Relaxed structures: Ge2Si

Biaxial strain was applied to Ge2Si in the (110) plane. Positive strain is tensile. Indices refer to the conventional cell of the ordered crystal (I41/amd). On the cubic axes of the simpler crystal in which Si and Ge aren't told apart, (110) is of the type {100}. The atoms and the rest of the lattice relaxed, so that the only stress is the imposed one.

Ge2Si (I41/amd), relaxed in MS2 (GPAW):
{"group": "I4_1/amd", "origin": 2, "cell": {"a": 3.957, "c": 16.735}, "sites": [["Ge", "8e", 0, 0.25, 0.0431], ["Si", "4b", 0, 0.25, 0.375]]}

Ge2Si (I41/amd), -1% biaxial strain in the (110) plane, relaxed in r2SCAN (VASP):
{"group": "Fddd", "origin": 2, "cell": {"a": 5.536, "b": 5.631, "c": 16.545}, "sites": [["Ge", "16g", 0.125, 0.125, 0.2931], ["Si", "8b", 0.125, 0.125, 0.625]]}

Ge2Si (I41/amd), -1% biaxial strain in the (110) plane, relaxed in PBEsol (Quantum ESPRESSO):
{"group": "Fddd", "origin": 2, "cell": {"a": 5.535, "b": 5.633, "c": 16.518}, "sites": [["Ge", "16g", 0.125, 0.125, 0.2932], ["Si", "8b", 0.125, 0.125, 0.625]]}

Ge2Si (I41/amd), -1% biaxial strain in the (110) plane, relaxed in LDA (GPAW):
{"group": "Fddd", "origin": 2, "cell": {"a": 5.505, "b": 5.603, "c": 16.423}, "sites": [["Ge", "16g", 0.125, 0.125, 0.2931], ["Si", "8b", 0.125, 0.125, 0.625]]}

Ge2Si (I41/amd), -1% biaxial strain in the (110) plane, relaxed in MS2 (GPAW):
{"group": "Fddd", "origin": 2, "cell": {"a": 5.539, "b": 5.638, "c": 16.568}, "sites": [["Ge", "16g", 0.125, 0.125, 0.2931], ["Si", "8b", 0.125, 0.125, 0.625]]}

Ge2Si (I41/amd), +1% biaxial strain in the (110) plane, relaxed in r2SCAN (VASP):
{"group": "Fddd", "origin": 2, "cell": {"a": 5.553, "b": 5.648, "c": 16.879}, "sites": [["Ge", "16g", 0.125, 0.125, 0.4569], ["Si", "8a", 0.125, 0.125, 0.125]]}

Ge2Si (I41/amd), +1% biaxial strain in the (110) plane, relaxed in PBEsol (Quantum ESPRESSO):
{"group": "Fddd", "origin": 2, "cell": {"a": 5.549, "b": 5.647, "c": 16.852}, "sites": [["Ge", "16g", 0.125, 0.125, 0.4569], ["Si", "8a", 0.125, 0.125, 0.125]]}

Ge2Si (I41/amd), +1% biaxial strain in the (110) plane, relaxed in LDA (GPAW):
{"group": "Fddd", "origin": 2, "cell": {"a": 5.517, "b": 5.616, "c": 16.755}, "sites": [["Ge", "16g", 0.125, 0.125, 0.457], ["Si", "8a", 0.125, 0.125, 0.125]]}

Ge2Si (I41/amd), +1% biaxial strain in the (110) plane, relaxed in MS2 (GPAW):
{"group": "Fddd", "origin": 2, "cell": {"a": 5.553, "b": 5.651, "c": 16.903}, "sites": [["Ge", "16g", 0.125, 0.125, 0.4569], ["Si", "8a", 0.125, 0.125, 0.125]]}

Ge2Si (I41/amd), +2% biaxial strain in the (110) plane, relaxed in r2SCAN (VASP):
{"group": "Fddd", "origin": 2, "cell": {"a": 5.513, "b": 5.704, "c": 17.046}, "sites": [["Ge", "16g", 0.125, 0.125, 0.4569], ["Si", "8a", 0.125, 0.125, 0.125]]}

Ge2Si (I41/amd), +2% biaxial strain in the (110) plane, relaxed in PBEsol (Quantum ESPRESSO):
{"group": "Fddd", "origin": 2, "cell": {"a": 5.506, "b": 5.703, "c": 17.019}, "sites": [["Ge", "16g", 0.125, 0.125, 0.4569], ["Si", "8a", 0.125, 0.125, 0.125]]}

Ge2Si (I41/amd), +2% biaxial strain in the (110) plane, relaxed in LDA (GPAW):
{"group": "Fddd", "origin": 2, "cell": {"a": 5.472, "b": 5.671, "c": 16.92}, "sites": [["Ge", "16g", 0.125, 0.125, 0.457], ["Si", "8a", 0.125, 0.125, 0.125]]}

Ge2Si (I41/amd), +2% biaxial strain in the (110) plane, relaxed in MS2 (GPAW):
{"group": "Fddd", "origin": 2, "cell": {"a": 5.51, "b": 5.707, "c": 17.07}, "sites": [["Ge", "16g", 0.125, 0.125, 0.4569], ["Si", "8a", 0.125, 0.125, 0.125]]}

Ge2Si (I41/amd), +2% biaxial strain in the (110) plane, other dimensions held, relaxed in r2SCAN (VASP):
{"group": "Fddd", "origin": 2, "cell": {"a": 5.592, "b": 5.704, "c": 17.046}, "sites": [["Ge", "16g", 0.125, 0.125, 0.4569], ["Si", "8a", 0.125, 0.125, 0.125]]}

Ge2Si (I41/amd), +2% biaxial strain in the (110) plane, other dimensions held, relaxed in PBEsol (Quantum ESPRESSO):
{"group": "Fddd", "origin": 2, "cell": {"a": 5.591, "b": 5.703, "c": 17.019}, "sites": [["Ge", "16g", 0.125, 0.125, 0.4569], ["Si", "8a", 0.125, 0.125, 0.125]]}

Ge2Si (I41/amd), +2% biaxial strain in the (110) plane, other dimensions held, relaxed in LDA (GPAW):
{"group": "Fddd", "origin": 2, "cell": {"a": 5.56, "b": 5.671, "c": 16.92}, "sites": [["Ge", "16g", 0.125, 0.125, 0.457], ["Si", "8a", 0.125, 0.125, 0.125]]}

Ge2Si (I41/amd), +2% biaxial strain in the (110) plane, other dimensions held, relaxed in MS2 (GPAW):
{"group": "Fddd", "origin": 2, "cell": {"a": 5.595, "b": 5.707, "c": 17.07}, "sites": [["Ge", "16g", 0.125, 0.125, 0.4569], ["Si", "8a", 0.125, 0.125, 0.125]]}
